Relaxed structures: Zr2AgZn6

One point defect at a time was put into Zr2AgZn6: Zr-on-Zn antisite; Zr vacancy. The perfect cell has 27 atoms. Its lattice was held, and the atoms relaxed.

A neutral Zr-on-Zn antisite in Zr2AgZn6 (P6/mmm), 27-atom cell, relaxed in r2SCAN (VASP):
{"group": "Amm2", "cell": {"a": 8.99, "b": 13.11, "c": 7.569}, "sites": [["Ag", "2b", 0.5, 0, 0.0251], ["Ag", "4c", 0.1845, 0, 0.948], ["Zn", "2a", 0, 0, 0.6604], ["Zn", "4c", 0.3417, 0, 0.3321], ["Zn", "4c", 0.352, 0, 0.6637], ["Zn", "4d", 0, 0.1507, 0.8753], ["Zn", "4d", 0, 0.1965, 0.1969], ["Zn", "8f", 0.2968, 0.1586, 0.1625], ["Zn", "8f", 0.3463, 0.1668, 0.8328], ["Zr", "2a", 0, 0, 0.2721], ["Zr", "4e", 0.5, 0.1723, 0.4943], ["Zr", "8f", 0.1687, 0.1623, 0.5102]]}

A neutral Zr-on-Zn antisite in Zr2AgZn6 (P6/mmm), 27-atom cell, relaxed in PBEsol (VASP):
{"group": "Amm2", "cell": {"a": 8.703, "b": 13.133, "c": 7.582}, "sites": [["Ag", "2a", 0, 0, 0.019], ["Ag", "4c", 0.3245, 0, 0.9618], ["Zn", "2b", 0.5, 0, 0.6658], ["Zn", "4c", 0.1542, 0, 0.3342], ["Zn", "4c", 0.1547, 0, 0.6675], ["Zn", "4e", 0.5, 0.1556, 0.86], ["Zn", "4e", 0.5, 0.1894, 0.183], ["Zn", "8f", 0.1586, 0.1655, 0.834], ["Zn", "8f", 0.1947, 0.1586, 0.1634], ["Zr", "2b", 0.5, 0, 0.2917], ["Zr", "4d", 0, 0.1726, 0.4962], ["Zr", "8f", 0.331, 0.1637, 0.5071]]}

A neutral Zr vacancy in Zr2AgZn6 (P6/mmm), 27-atom cell, relaxed in r2SCAN (VASP):
{"group": "P-6m2", "cell": {"a": 7.569, "c": 8.99}, "sites": [["Ag", "1a", 0, 0, 0], ["Ag", "2g", 0, 0, 0.3341], ["Zn", "6m", 0.0015, 0.3314, 0.5], ["Zn", "12o", 0.0024, 0.3308, 0.1645], ["Zr", "1e", "2/3", "1/3", 0], ["Zr", "2h", "1/3", "2/3", 0.3234], ["Zr", "2i", "2/3", "1/3", 0.332]]}

A neutral Zr vacancy in Zr2AgZn6 (P6/mmm), 27-atom cell, relaxed in PBEsol (VASP):
{"group": "P-6m2", "cell": {"a": 7.582, "c": 8.703}, "sites": [["Ag", "1a", 0, 0, 0], ["Ag", "2g", 0, 0, 0.3342], ["Zn", "6m", 0.0018, 0.331, 0.5], ["Zn", "12o", 0.0026, 0.3307, 0.1631], ["Zr", "1e", "2/3", "1/3", 0], ["Zr", "2h", "1/3", "2/3", 0.322], ["Zr", "2i", "2/3", "1/3", 0.3315]]}
